Monoclinic MgSnGe2N4 from first principles

The starting structure is that of SnGeN2 (Ima2), with 1/2 of the Sn replaced by Mg in one ordered arrangement.

The geometry is from PBE (VASP, 520 eV cutoff) under symmetry constraints. Values from the machine-learned potential PET-OMat-S follow a separate relaxation.

Computing times, on virtual CPUs of a shared server
Method | k-points | One run
PBE (VASP) | 8×8×9 | 4.2 min on 2 CPUs
PET-OMat-S | n/a | under 1 s on 1 CPU
One run is the wall time to compute the 8-atom cell from scratch, at fixed geometry with those k-points, plus any analysis of its bands, orbitals and charges, which differs between methods.

A machine-learned potential finds that this structure, once disturbed, distorts and gains at least 22 meV per atom. In PBE, the conduction edge lies off the points of symmetry and was only roughly located, which at times puts the electron mass 10% or more off. In PBE, the valence edge lies off the points of symmetry and was only roughly located, which at times puts the hole mass 10% or more off.

Property | PBE | PET-OMat-S
Band gap (eV) | 0.89 | n/a
Formation energy (eV/atom) | −0.059 | −0.115
Volume per atom (Å³) | 13.83 | 13.83
Harmonic-mean electron mass (m_e) | 0.580 | n/a
Harmonic-mean hole mass (m_e) | 0.88 | n/a

In PBE the gap is indirect; the valence edge is mainly N p and Sn s.

At 0 K, PET-OMat-S finds it unstable, with imaginary vibration at the zone centre (down to 123i cm⁻¹).

The crystal is monoclinic (Cm). Its primitive cell in POSCAR format:
MgSnGe2N4
1.0
4.6531 -2.8192 -0.0981
4.6531 2.8192 -0.0981
-2.9136 0 4.2798
N Mg Ge Sn
4 1 2 1
Direct
0.6022 0.6022 0.9544
0.3858 0.3858 0.2378
0.9945 0.5032 0.593
0.5032 0.9945 0.593
0.1603 0.1603 0.2268
0.6147 0.6147 0.6093
0.3767 0.3767 0.8757
0.8626 0.8626 0.4101

Mg has 3 N at 2.07 to 2.13 Å; Sn has 3 N at 2.19 to 2.26 Å; Ge has 4 N at 1.83 to 1.90 Å.